Crystal record: ZrScTi2V2Ru2 (P-4m2)

ZrScTi2V2Ru2 was derived from ZrTiMnRu (F-43m) by replacing 50% of the Zr by Hf in an ordered pattern, then replacing Mn by V, then replacing Hf by Sc.

The geometry is from r2SCAN (our DFT code, 500 eV cutoff) under symmetry constraints. Values from the hybrid HSE06 (our DFT code), PBEsol (our DFT code) and the machine-learned potential PET-OMat-S follow a separate relaxation.

Computing times, on virtual CPUs of a shared AMD EPYC server
Method | k-points | One run
r2SCAN (our DFT code) | 7×7×3 | 1.9 min on 2 CPUs
PBEsol (our DFT code) | 7×7×3 | 2.4 min on 1 CPU
MS-PBEl (VASP) | 7×7×3 | not given
r2SCAN+D3(BJ) (our DFT code) | 7×7×3 | 2.4 min on 1 CPU
HSE06 (our DFT code) | 7×7×3 | 92 s on 16 CPUs
HSEsol (our DFT code) | 7×7×3 | 1.7 min on 16 CPUs
PET-OMat-S | n/a | under 1 s on 1 CPU
PBEsol+DMFT (w2dynamics) | 8×8×6 | not given
One run is the wall time to compute the 16-atom cell from scratch, at fixed geometry with those k-points, plus any analysis of its bands, orbitals and charges, which differs between methods. DMFT's k-points and times are for primitive cells, which can have fewer atoms, and one run covers its bands and all the iterations of its loop.

r2SCAN tends to overstate a metal's moments. HSE06 tends to make a metal's bands too wide and its moments too large, so a GGA is often nearer to measurement. The density of states is a broadened average over interpolated bands, and can be 20% or more from the value at the Fermi level itself. Bulk ZrScTi2V2Ru2 was computed with one antiparallel order, which can lower its symmetry. At its relaxed geometry under PBEsol, the parallel order ends about 30 meV per magnetic atom higher, and no other order was tried. That test may not hold for r2SCAN, which finds much larger moments.

The crystal is tetragonal, P-4m2 (No. 115), with a = 4.540 Å, c = 6.407 Å. Its sites are Ti 1d (0, 0, 1/2), 1b (1/2, 1/2, 0); V 2g (1/2, 0, 0.249); Sc 1a (0, 0, 0); Zr 1c (1/2, 1/2, 1/2); Ru 2g (0, 1/2, 0.253).

Property | Method and value
Formation energy (eV/atom) | r2SCAN gives −0.365, HSE06 gives −0.572, PBEsol gives −0.194, PET-OMat-S gives −0.233
Volume per atom (Å³) | r2SCAN gives 16.51, HSE06 gives 16.46, PBEsol gives 15.86, PET-OMat-S gives 16.58
Bulk modulus (GPa) | PET-OMat-S gives 131
Density of states within 0.4 eV of E_F (states/eV per atom) | r2SCAN gives 0.54, HSE06 gives 0.32, PBEsol gives 0.99

It has no band gap in r2SCAN. It has none in HSE06 or HSEsol either. Dynamical mean-field theory (PBEsol+DMFT in w2dynamics; U = 4.7 eV and J = 0.62 eV on Ru d; U = 3.7 eV and J = 0.57 eV on Ti d; U = 4.9 eV and J = 0.64 eV on V d) describes the paramagnet at 600 K. Such results depend on U and J. The paramagnet is a bad metal, in which d electrons of V scatter too strongly to form quasiparticles, so it has no mass enhancement. It has unscreened d moments of up to 2.6 μB.

At 0 K, PET-OMat-S finds no imaginary vibration in a supercell of 64 atoms.